Crystal record: Co4AsP3O4 (Cm)

Co4AsP3O4 was derived from CoPS (Pmn21) by replacing 25% of the P by As in an ordered pattern, then replacing S by O.

The geometry is from r2SCAN (VASP, 520 eV cutoff) under symmetry constraints. Single-point runs followed with G0W0@HSE06 (VASP).

Computing times, on virtual CPUs of a shared Intel Xeon server
Method | k-points | One run
r2SCAN (VASP) | 7×7×7 | 3.2 min on 16 CPUs
HSE06 (VASP) | 6×6×6 | 52 min on 16 CPUs
Hartree-Fock (VASP) | 3×3×3 | 11 min on 16 CPUs
G0W0@HSE06 (VASP) | 3×3×3 | 65 min on 16 CPUs
evGW0@r2SCAN (VASP) | 3×3×3 | 26 min on 16 CPUs
One run is the wall time to compute the 12-atom cell from scratch, at fixed geometry with those k-points, plus any analysis of its bands, orbitals and charges, which differs between methods. HSE06 (VASP) takes its exact exchange from every second k-point along each axis. Semilocal runs correct the energies, forces and stresses of Hartree-Fock (VASP) for a coarse k-mesh, and a single run's time leaves them out.

The G0W0@HSE06 k-mesh misses a band edge, which was reached by a step of 0.26 eV along the r2SCAN bands. The properties listed below are for a state with no moment on Co. The formation energy's elemental references include orthorhombic P.

The crystal is monoclinic (Cm). Its primitive cell in POSCAR format:
Co4AsP3O4
1.0
-3.1211 4.1894 0.0028
-3.1211 -4.1894 -0.0028
3.1211 0.0035 5.0089
As P O Co
1 3 4 4
Direct
0.2349 0.1614 0.3962
0.7439 0.6594 0.4033
0.6595 0.7434 0.903
0.1595 0.2435 0.903
0.5185 0.0965 0.615
0.9961 0.5979 0.594
0.1007 0.4995 0.0959
0.5964 0.9952 0.0959
0.1174 0.8641 0.9814
0.6233 0.3724 0.9957
0.3838 0.6423 0.5019
0.8597 0.1181 0.5019

At 0 K, the machine-learned potential PET-MAD-S 1.6 finds no imaginary vibration in a supercell of 48 atoms.

Property | Method and value
Band gap (eV) | r2SCAN gives 1.04, G0W0@HSE06 gives 2.41
Formation energy (eV/atom) | r2SCAN gives −1.027
Volume per atom (Å³) | r2SCAN gives 10.92
Harmonic-mean electron mass (m_e) | r2SCAN gives 0.929

In r2SCAN the gap is direct; the valence edge is mainly Co d; the conduction edge is mainly Co d. The self-consistent evGW0@r2SCAN in the program VASP gives a band gap of 1.49 eV. Hartree-Fock typically makes a semiconductor's gap 5.9 eV too wide. Hartree-Fock in the program VASP disagrees on the band gap, giving 8.55 eV.